Relaxed structures: GeBi2Se4

Hydrostatic pressure was applied to GeBi2Se4. The atoms and the lattice relaxed at each pressure.

GeBi2Se4 (R-3m), relaxed in optB86b-vdW (VASP):
{"group": "R-3m", "cell": {"a": 4.111, "c": 38.817}, "sites": [["Bi", "6c", 0, 0, 0.4246], ["Ge", "3a", 0, 0, 0], ["Se", "6c", 0, 0, 0.1326], ["Se", "6c", 0, 0, 0.293]]}

GeBi2Se4 (R-3m), at 0.5 GPa, relaxed in r2SCAN+rVV10 (our DFT code):
{"group": "R-3m", "cell": {"a": 4.081, "c": 38.848}, "sites": [["Bi", "6c", 0, 0, 0.424], ["Ge", "3a", 0, 0, 0], ["Se", "6c", 0, 0, 0.1314], ["Se", "6c", 0, 0, 0.2934]]}

GeBi2Se4 (R-3m), at 0.5 GPa, relaxed in rVV10 (our DFT code):
{"group": "R-3m", "cell": {"a": 4.17, "c": 38.827}, "sites": [["Bi", "6c", 0, 0, 0.4258], ["Ge", "3a", 0, 0, 0], ["Se", "6c", 0, 0, 0.1338], ["Se", "6c", 0, 0, 0.2923]]}

GeBi2Se4 (R-3m), at 0.5 GPa, relaxed in optB86b-vdW (VASP):
{"group": "R-3m", "cell": {"a": 4.1, "c": 38.528}, "sites": [["Bi", "6c", 0, 0, 0.425], ["Ge", "3a", 0, 0, 0], ["Se", "6c", 0, 0, 0.1334], ["Se", "6c", 0, 0, 0.2928]]}

GeBi2Se4 (R-3m), at 0.5 GPa, relaxed in LDA (CP2K):
{"group": "R-3m", "cell": {"a": 4.042, "c": 37.452}, "sites": [["Bi", "6c", 0, 0, 0.4258], ["Ge", "3a", 0, 0, 0], ["Se", "6c", 0, 0, 0.1352], ["Se", "6c", 0, 0, 0.2929]]}

GeBi2Se4 (R-3m), at 1 GPa, relaxed in r2SCAN+rVV10 (our DFT code):
{"group": "R-3m", "cell": {"a": 4.07, "c": 38.593}, "sites": [["Bi", "6c", 0, 0, 0.4244], ["Ge", "3a", 0, 0, 0], ["Se", "6c", 0, 0, 0.1321], ["Se", "6c", 0, 0, 0.2932]]}

GeBi2Se4 (R-3m), at 1 GPa, relaxed in rVV10 (our DFT code):
{"group": "R-3m", "cell": {"a": 4.159, "c": 38.619}, "sites": [["Bi", "6c", 0, 0, 0.426], ["Ge", "3a", 0, 0, 0], ["Se", "6c", 0, 0, 0.1343], ["Se", "6c", 0, 0, 0.2922]]}

GeBi2Se4 (R-3m), at 1 GPa, relaxed in optB86b-vdW (VASP):
{"group": "R-3m", "cell": {"a": 4.089, "c": 38.286}, "sites": [["Bi", "6c", 0, 0, 0.4254], ["Ge", "3a", 0, 0, 0], ["Se", "6c", 0, 0, 0.1341], ["Se", "6c", 0, 0, 0.2927]]}

GeBi2Se4 (R-3m), at 1 GPa, relaxed in LDA (CP2K):
{"group": "R-3m", "cell": {"a": 4.032, "c": 37.284}, "sites": [["Bi", "6c", 0, 0, 0.4259], ["Ge", "3a", 0, 0, 0], ["Se", "6c", 0, 0, 0.1357], ["Se", "6c", 0, 0, 0.2928]]}

GeBi2Se4 (R-3m), at 1.5 GPa, relaxed in r2SCAN+rVV10 (our DFT code):
{"group": "R-3m", "cell": {"a": 4.06, "c": 38.378}, "sites": [["Bi", "6c", 0, 0, 0.4247], ["Ge", "3a", 0, 0, 0], ["Se", "6c", 0, 0, 0.1327], ["Se", "6c", 0, 0, 0.2931]]}

GeBi2Se4 (R-3m), at 1.5 GPa, relaxed in rVV10 (our DFT code):
{"group": "R-3m", "cell": {"a": 4.147, "c": 38.436}, "sites": [["Bi", "6c", 0, 0, 0.4262], ["Ge", "3a", 0, 0, 0], ["Se", "6c", 0, 0, 0.1348], ["Se", "6c", 0, 0, 0.2922]]}

GeBi2Se4 (R-3m), at 1.5 GPa, relaxed in optB86b-vdW (VASP):
{"group": "R-3m", "cell": {"a": 4.078, "c": 38.083}, "sites": [["Bi", "6c", 0, 0, 0.4256], ["Ge", "3a", 0, 0, 0], ["Se", "6c", 0, 0, 0.1346], ["Se", "6c", 0, 0, 0.2926]]}

GeBi2Se4 (R-3m), at 1.5 GPa, relaxed in LDA (CP2K):
{"group": "R-3m", "cell": {"a": 4.023, "c": 37.135}, "sites": [["Bi", "6c", 0, 0, 0.4261], ["Ge", "3a", 0, 0, 0], ["Se", "6c", 0, 0, 0.1361], ["Se", "6c", 0, 0, 0.2928]]}
